Rb4PCl (Pmn21)

The starting structure is that of Cs2S (Pnma), with Cs replaced by Rb and S replaced by equal parts of P and Cl in one ordered arrangement.

The geometry is from PBEsol (GPAW, 450 eV cutoff) under symmetry constraints. Values from the machine-learned potential PET-OMat-S follow a separate relaxation.

Computing times, on virtual CPUs of a shared server
Method | k-points | One run
PBEsol (GPAW) | 5×3×3 | 3.4 min on 2 CPUs
PET-OMat-S | n/a | under 1 s on 1 CPU
One run is the wall time to compute the 12-atom cell from scratch, at fixed geometry with those k-points, plus any analysis of its bands, orbitals and charges, which differs between methods.

The formation energy's elemental references include orthorhombic P.

data_Rb4PCl
_symmetry_space_group_name_H-M 'Pmn21'
_symmetry_Int_Tables_number 31
_cell_length_a 5.34
_cell_length_b 8.943
_cell_length_c 9.948
_cell_angle_alpha 90
_cell_angle_beta 90
_cell_angle_gamma 90
loop_
_atom_site_label
_atom_site_fract_x
_atom_site_fract_y
_atom_site_fract_z
P1 0 0.541 0.3909
Cl1 0 0.9812 0.0732
Rb1 0 0.3293 0.679
Rb2 0 0.6915 0.8712
Rb3 0 0.3544 0.0868
Rb4 0 0.9122 0.3988

At 0 K, PBEsol finds no imaginary vibration at the zone centre.

Band gap (eV): PBEsol gives 0.08
Formation energy (eV/atom): PBEsol gives −0.760, PET-OMat-S gives −0.778
Volume per atom (Å³): PBEsol gives 39.59, PET-OMat-S gives 42.92
Bulk modulus (GPa): PBEsol gives 9, PET-OMat-S gives 7
Shear modulus (GPa): PBEsol gives 4, PET-OMat-S gives 4
Highest TO phonon at Γ (cm⁻¹): PBEsol gives 170, PET-OMat-S gives 157

The PBEsol gap is so narrow that the bands may be crossed or inverted. The hybrid HSE06@PBE in the program GPAW has no result, as it needs a gap in the underlying bands, and they have none.